Relaxed structures: Sc2Pd3Au4

Films of Sc2Pd3Au4 were cut with (001) or (100) faces. Each has the bulk's composition, and bare surfaces. Indices refer to the conventional cell of the ordered crystal (C2/m). The in-plane lattice was held at the bulk's, and all atoms relaxed.

Sc2Pd3Au4 (C2/m), relaxed in PBEsol (GPAW):
{"group": "C2/m", "cell": {"a": 9.202, "b": 4.053, "c": 8.517, "beta": 110.24}, "sites": [["Au", "4i", 0.0045, 0, 0.3343], ["Au", "4i", 0.1652, 0.5, 0.8902], ["Pd", "2a", 0, 0, 0], ["Pd", "4i", 0.1662, 0.5, 0.5561], ["Sc", "4i", 0.1715, 0.5, 0.2324]]}

The (001) surface of Sc2Pd3Au4 (C2/m), 8.0 Å film, relaxed in r2SCAN (VASP):
9
Lattice="5.0672 -0.0031 0 -1.6433 3.7385 0 0 0 20.0715" pbc="T T F"
Pd 4.143 1.821 6.615
Au 1.555 2.914 7.24
Sc 0.714 0.314 8.131
Au 3.177 1.396 9.182
Pd 0.689 2.533 10.036
Au 3.269 3.667 10.889
Sc 2.308 1.014 11.941
Au -0.177 2.153 12.831
Pd 2.303 3.243 13.456

The (001) surface of Sc2Pd3Au4 (C2/m), 8.0 Å film, relaxed in PBEsol (GPAW):
9
Lattice="5.028 -0.0034 0 -1.6309 3.7102 0 0 0 20.0715" pbc="T T F"
Pd 4.117 1.81 6.633
Au 1.559 2.899 7.283
Sc 0.712 0.313 8.151
Au 3.162 1.39 9.187
Pd 0.684 2.514 10.036
Au 3.234 3.635 10.885
Sc 2.287 1.005 11.921
Au -0.192 2.129 12.789
Pd 2.279 3.215 13.438

The (100) surface of Sc2Pd3Au4 (C2/m), 8.6 Å film, relaxed in r2SCAN (VASP):
18
Lattice="8.5803 0 0 0 4.0838 0 0 0 20.2603" pbc="T T F"
Au 0.242 0 6.596
Sc 3.13 0 6.67
Pd 5.815 0 6.663
Pd 1.671 2.042 7.776
Au 4.506 2.042 7.903
Au 7.354 2.042 7.924
Sc 0.177 0 9.398
Au 3.11 0 9.446
Pd 5.966 0 9.472
Au 1.741 2.042 10.814
Pd 7.465 2.042 10.788
Sc 4.673 2.042 10.862
Au 6.077 0 12.336
Au 0.344 0 12.357
Pd 3.18 0 12.484
Sc 1.721 2.042 13.59
Pd 7.616 2.042 13.597
Au 4.609 2.042 13.664

The (100) surface of Sc2Pd3Au4 (C2/m), 8.6 Å film, relaxed in PBEsol (GPAW):
18
Lattice="8.5174 0 0 0 4.0528 0 0 0 20.2603" pbc="T T F"
Au 0.237 0 6.618
Sc 3.106 0 6.688
Pd 5.785 0 6.702
Pd 1.658 2.026 7.81
Au 4.472 2.026 7.937
Au 7.304 2.026 7.943
Sc 0.178 0 9.397
Au 3.082 0 9.443
Pd 5.928 0 9.475
Au 1.733 2.026 10.817
Pd 7.405 2.026 10.785
Sc 4.637 2.026 10.863
Au 0.343 0 12.324
Au 6.029 0 12.317
Pd 3.157 0 12.45
Sc 1.709 2.026 13.573
Au 4.578 2.026 13.643
Pd 7.547 2.026 13.558
